Crystal record: Sc6YInO12 (R-3)

Sc6YInO12 was modelled from Sc3AlO6 (R-3) by replacing Al by Y, then replacing 50% of the Y by Ga in an ordered pattern, then replacing Ga by In.

HSE06: hybrid DFT (our DFT code), gave the structure
r2SCAN: meta-GGA DFT (our DFT code), relaxed for itself
MACE-MPA-0: machine-learned potential, relaxed for itself

Computing times, on virtual CPUs of a shared AMD EPYC server
Method | k-points | One run
HSE06 (our DFT code) | 4×4×4 | 46 s on 4 CPUs
r2SCAN (our DFT code) | 4×4×4 | 41 s on 1 CPU
TPSS (VASP) | 4×4×4 | not given
LMBJ (VASP) | 4×4×4 | not given
HSEsol (our DFT code) | 3×3×3 | 38 s on 2 CPUs
HSE06+BSE (VASP) | 4×4×4 | not given
MACE-MPA-0 | n/a | under 1 s on 1 CPU
One run is the wall time to compute the 20-atom cell from scratch, at fixed geometry with those k-points, plus any analysis of its bands, orbitals and charges, which differs between methods. Semilocal runs correct the energies, forces and stresses of HSEsol (our DFT code) for a coarse k-mesh, and a single run's time leaves them out. The time of a method with +BSE in its name includes its semilocal bands and screening, but not the run whose gap it borrows.

The crystal is trigonal (R-3). Its primitive cell in extended XYZ format, in Å:
20
Lattice="4.5262 2.6132 3.5068 -4.5262 2.6132 3.5068 0 -5.2264 3.5068" pbc="T T T"
O 3.927 -1.134 5.606
O -3.927 1.134 4.914
O -0.982 3.968 5.606
O 0.982 -3.968 4.914
O -2.945 -2.834 5.606
O 2.945 2.834 4.914
O -0.819 1.767 4.196
O 0.819 -1.767 6.324
O -1.121 -1.593 4.196
O 1.121 1.593 6.324
O 1.94 -0.174 4.196
O -1.94 0.174 6.324
In 0 0 0
Y 0 0 5.26
Sc -0.856 -3.161 5.691
Sc 0.856 3.161 4.83
Sc 3.165 0.839 5.691
Sc -3.165 -0.839 4.83
Sc -2.309 2.321 5.691
Sc 2.309 -2.321 4.83

Property | Method and value
Band gap (eV) | HSE06 gives 5.88, r2SCAN gives 4.62
Formation energy (eV/atom) | HSE06 gives −3.418, r2SCAN gives −3.549, MACE-MPA-0 gives −3.393
Volume per atom (Å³) | HSE06 gives 12.44, r2SCAN gives 12.50, MACE-MPA-0 gives 12.84
Bulk modulus (GPa) | MACE-MPA-0 gives 160

In HSE06 the gap is indirect. Excitons were added by the Bethe-Salpeter equation (HSE06+BSE, in VASP), on PBEsol bands moved rigidly to the gap of HSE06. In tests, such excitons' binding energies lay up to 35% above those of published calculations. The ions are held still. In a polar crystal their screening weakens the real binding, at times severalfold if it is well under 1 eV. The equation's k-mesh and limited bands can put its refractive index 5% off, or 10% near the absorption edge. HSE06's gap is often 1 to 3 eV too narrow in a wide-gap crystal, and about 1 eV in a thin film, which puts the excitons too low by as much, and an index up to 15% too high. In HSE06+BSE, the lowest direct exciton's binding energy is 0.80 eV, the lowest bright exciton's energy is 5.31 eV and the mean refractive index at 589 nm is 2.10. The binding energy counts from the smallest direct gap, and that exciton is bright.

At 0 K, HSE06 finds no imaginary vibration at the zone centre.